Relaxed structures: HfVMn4

In HfVMn4, one Hf atom in 4 was replaced by Y, Zr or Ta. All runs used one cell of 24 atoms, in which the atoms and the lattice relaxed.

HfVMn4 (F-43m), spin-polarized, relaxed in PBEsol:
{"group": "F-43m", "cell": {"a": 6.698}, "sites": [["Hf", "4a", 0, 0, 0], ["Mn", "16e", 0.1246, 0.1246, 0.3754], ["V", "4d", 0.25, 0.25, 0.75]]}

Y substituting for Hf in HfVMn4 (F-43m), 1 in 4, spin-polarized, relaxed in PBEsol:
{"group": "P-43m", "cell": {"a": 6.734}, "sites": [["Hf", "3c", 0, 0.5, 0.5], ["Mn", "4e", 0.3763, 0.3763, 0.3763], ["Mn", "12i", 0.1269, 0.1269, 0.3802], ["V", "4e", 0.2542, 0.2542, 0.7458], ["Y", "1a", 0, 0, 0]]}

Y substituting for Hf in HfVMn4 (F-43m), 1 in 4, spin-polarized, relaxed in r2SCAN (doubtful):
{"group": "P-43m", "cell": {"a": 7.051}, "sites": [["Hf", "3c", 0, 0.5, 0.5], ["Mn", "4e", 0.3806, 0.3806, 0.3806], ["Mn", "12i", 0.1357, 0.1357, 0.3878], ["V", "4e", 0.2562, 0.2562, 0.7438], ["Y", "1a", 0, 0, 0]]}

Zr substituting for Hf in HfVMn4 (F-43m), 1 in 4, spin-polarized, relaxed in PBEsol:
{"group": "P-43m", "cell": {"a": 6.704}, "sites": [["Hf", "3c", 0, 0.5, 0.5], ["Mn", "4e", 0.3755, 0.3755, 0.3755], ["Mn", "12i", 0.125, 0.125, 0.3764], ["V", "4e", 0.2508, 0.2508, 0.7492], ["Zr", "1a", 0, 0, 0]]}

Zr substituting for Hf in HfVMn4 (F-43m), 1 in 4, spin-polarized, relaxed in r2SCAN (doubtful):
{"group": "P-43m", "cell": {"a": 6.924}, "sites": [["Hf", "3c", 0, 0.5, 0.5], ["Mn", "4e", 0.3754, 0.3754, 0.3754], ["Mn", "12i", 0.1262, 0.1262, 0.3763], ["V", "4e", 0.2509, 0.2509, 0.7491], ["Zr", "1a", 0, 0, 0]]}

Ta substituting for Hf in HfVMn4 (F-43m), 1 in 4, spin-polarized, relaxed in PBEsol:
{"group": "P-43m", "cell": {"a": 6.674}, "sites": [["Hf", "3c", 0, 0.5, 0.5], ["Mn", "4e", 0.375, 0.375, 0.375], ["Mn", "12i", 0.1234, 0.1234, 0.3729], ["Ta", "1a", 0, 0, 0], ["V", "4e", 0.2474, 0.2474, 0.7526]]}

Ta substituting for Hf in HfVMn4 (F-43m), 1 in 4, spin-polarized, relaxed in r2SCAN (doubtful):
{"group": "P-43m", "cell": {"a": 6.886}, "sites": [["Hf", "3c", 0, 0.5, 0.5], ["Mn", "4e", 0.3736, 0.3736, 0.3736], ["Mn", "12i", 0.1223, 0.1223, 0.3708], ["Ta", "1a", 0, 0, 0], ["V", "4e", 0.2507, 0.2507, 0.7493]]}
